Computed properties of Cu3Ir4Ge2 (P-3m1)

This crystal was built from Fe3Co4Ge2 (P-3m1) by replacing Fe by Cu, then replacing Co by Ir.

Our DFT code relaxed the cell in r2SCAN, with our DFT code's soft PAW datasets, plane waves to 500 eV, Gaussian smearing of 0.1 eV. A copy was also relaxed with the hybrid HSE06 (our DFT code), PBEsol (our DFT code) and the machine-learned potential MACE-MPA-0.

Computing times, on virtual CPUs of a shared Intel Xeon server
Method | k-points | One run
r2SCAN (our DFT code) | 9×9×4 | 84 s on 1 CPU
PBEsol (our DFT code) | 9×9×4 | 42 s on 1 CPU
MS0 (VASP) | 9×9×4 | not given
r2SCAN+rVV10 (our DFT code) | 9×9×4 | 54 s on 1 CPU
HSE06 (our DFT code) | 9×9×4 | 89 s on 8 CPUs
MACE-MPA-0 | n/a | under 1 s on 1 CPU
One run is the wall time to compute the 9-atom cell from scratch, at fixed geometry with those k-points, plus any analysis of its bands, orbitals and charges, which differs between methods.

HSE06 tends to make a metal's bands too wide and its moments too large, so a GGA is often nearer to measurement. The density of states is a broadened average over interpolated bands, and can be 20% or more from the value at the Fermi level itself.

data_Cu3Ir4Ge2
_symmetry_space_group_name_H-M 'P-3m1'
_symmetry_Int_Tables_number 164
_cell_length_a 4.163
_cell_length_b 4.163
_cell_length_c 7.948
_cell_angle_alpha 90
_cell_angle_beta 90
_cell_angle_gamma 120
loop_
_atom_site_label
_atom_site_fract_x
_atom_site_fract_y
_atom_site_fract_z
Cu1 0 0 0
Cu2 0.3333 0.6667 0.4761
Ir1 0 0 0.3253
Ir2 0.3333 0.6667 0.109
Ge1 0.6667 0.3333 0.216

Formation energy (eV/atom): r2SCAN gives −0.044, HSE06 gives −0.127, PBEsol gives −0.051, MACE-MPA-0 gives −0.039
Volume per atom (Å³): r2SCAN gives 13.26, HSE06 gives 13.22, PBEsol gives 13.13, MACE-MPA-0 gives 13.55
Bulk modulus (GPa): PBEsol gives 249, MACE-MPA-0 gives 239
Density of states at E_F (states/eV per atom): r2SCAN gives 0.50, HSE06 gives 0.37, PBEsol gives 0.54
Shear modulus (GPa): PBEsol gives 84, MACE-MPA-0 gives 58
Debye temperature from elasticity (K): PBEsol gives 329, MACE-MPA-0 gives 277
Highest phonon at Γ (cm⁻¹): r2SCAN gives 250, PBEsol gives 251, MACE-MPA-0 gives 215

It has no band gap in r2SCAN, and the states at the Fermi level are mainly Ir d. It has none in HSE06 either.

At 0 K, r2SCAN finds no imaginary vibration at the zone centre.